Relaxed structures: YbP

One point defect at a time was put into YbP: P vacancy; H interstitial. The perfect cell has 32 atoms. Its lattice was held, and the atoms relaxed.

YbP (Fm-3m), relaxed in r2SCAN:
{"group": "Fm-3m", "cell": {"a": 5.601}, "sites": [["P", "4b", 0, 0, 0.5], ["Yb", "4a", 0, 0, 0]]}

YbP (Fm-3m), relaxed in PBEsol:
{"group": "Fm-3m", "cell": {"a": 5.515}, "sites": [["P", "4b", 0, 0, 0.5], ["Yb", "4a", 0, 0, 0]]}

A neutral P vacancy in YbP (Fm-3m), 32-atom cell, relaxed in r2SCAN:
{"group": "Im-3m", "cell": {"a": 11.202}, "sites": [["P", "6b", 0, 0, 0.5], ["P", "24h", 0, 0.2475, 0.2475], ["Yb", "8c", 0.25, 0.25, 0.25], ["Yb", "12d", 0, 0.25, 0.5], ["Yb", "12e", 0, 0, 0.2612]]}

A neutral P vacancy in YbP (Fm-3m), 32-atom cell, relaxed in PBEsol:
{"group": "Im-3m", "cell": {"a": 11.03}, "sites": [["P", "6b", 0, 0, 0.5], ["P", "24h", 0, 0.2481, 0.2481], ["Yb", "8c", 0.25, 0.25, 0.25], ["Yb", "12d", 0, 0.25, 0.5], ["Yb", "12e", 0, 0, 0.258]]}

A neutral H interstitial in YbP (Fm-3m), 32-atom cell, relaxed in r2SCAN:
{"group": "R3m", "cell": {"a": 15.843, "c": 9.702}, "sites": [["H", "3a", 0, 0, 0.8974], ["P", "3a", 0, 0, 0.7457], ["P", "9b", 0.0002, 0.5001, 0.7523], ["P", "9b", 0.0828, 0.1656, 0.4213], ["P", "9b", 0.1659, 0.0829, 0.0842], ["P", "18c", 0.0826, 0.4159, 0.419], ["Yb", "3a", 0, 0, 0.253], ["Yb", "9b", 0.0851, 0.1702, 0.9187], ["Yb", "9b", 0.1667, 0.3334, 0.5856], ["Yb", "9b", 0.1703, 0.0851, 0.5854], ["Yb", "18c", 0, 0.2492, 0.2523]]}

A neutral H interstitial in YbP (Fm-3m), 32-atom cell, relaxed in PBEsol:
{"group": "R3m", "cell": {"a": 15.599, "c": 9.552}, "sites": [["H", "3a", 0, 0, 0.9058], ["P", "3a", 0, 0, 0.7464], ["P", "9b", 0.0001, 0.5, 0.752], ["P", "9b", 0.0828, 0.1656, 0.4211], ["P", "9b", 0.1659, 0.083, 0.0839], ["P", "18c", 0, 0.2508, 0.752], ["Yb", "3a", 0, 0, 0.2527], ["Yb", "9b", 0.0847, 0.1694, 0.918], ["Yb", "9b", 0.1667, 0.3335, 0.5852], ["Yb", "9b", 0.1695, 0.0848, 0.5856], ["Yb", "18c", 0.0001, 0.2492, 0.252]]}
